CaHfIrAl (F-43m)

CaHfIrAl was derived from MgHfIrAl (F-43m) by replacing Mg by Ca.

Structure relaxed by r2SCAN in the program VASP. Also run on that structure: RPA@r2SCAN (VASP). Relaxed separately: the hybrid HSE06 (VASP) and PBEsol (Quantum ESPRESSO).

Computing times, on virtual CPUs of a shared Intel Xeon server
Method | k-points | One run
r2SCAN (VASP) | 8×8×8 | not given
r2SCAN (GPAW) | 8×8×8 | 90 s on 2 CPUs
PBEsol (Quantum ESPRESSO) | 8×8×8 | not given
OFR2 (VASP) | 8×8×8 | not given
SCAN (VASP) | 8×8×8 | not given
HSE06 (VASP) | 4×4×4 | not given
HSE03 (VASP) | 4×4×4 | not given
RPA@r2SCAN (VASP) | n/a | not given
One run is the wall time to compute the 4-atom cell from scratch, at fixed geometry with those k-points, plus any analysis of its bands, orbitals and charges, which differs between methods. Semilocal runs correct the energies, forces and stresses of HSE06 (VASP) and HSE03 (VASP) for a coarse k-mesh, and a single run's time leaves them out. The RPA's time for a cell covers about twenty starts of its program, on the primitive cell and several k-meshes, which count as one run.

Spin-orbit coupling is left out of the properties listed below, though the crystal holds Ir. The RPA's numerical error is about 5 meV per atom in a crystal with a clear gap and 15 in one without, or at times three times that, so it doesn't resolve smaller differences. The HSE06 k-mesh is coarse, which can put its gap about 0.05 eV off.

The crystal is cubic (F-43m). Its primitive cell in extended XYZ format, in Å:
4
Lattice="0 3.2925 3.2925 3.2925 0 3.2925 3.2925 3.2925 0" pbc="T T T"
Ca 0 0 0
Al 1.646 1.646 1.646
Hf 4.939 4.939 4.939
Ir 3.293 3.293 3.293

Property | Method and value
Band gap (eV) | r2SCAN gives 1.25, HSE06 gives 1.66, PBEsol gives 1.05
Formation energy (eV/atom) | r2SCAN gives −0.524, HSE06 gives −0.539, PBEsol gives −0.454, RPA@r2SCAN gives −0.427
Volume per atom (Å³) | r2SCAN gives 17.85, HSE06 gives 17.78, PBEsol gives 17.61
Harmonic-mean electron mass (m_e) | r2SCAN gives 0.840, HSE06 gives 0.818, PBEsol gives 0.855
Harmonic-mean hole mass (m_e) | r2SCAN gives 0.64, HSE06 gives 0.59
Highest TO phonon at Γ (cm⁻¹) | r2SCAN gives 314, PBEsol gives 309

In r2SCAN the gap is indirect; the valence edge is mainly Hf d.

At 0 K, r2SCAN finds no imaginary vibration at the zone centre.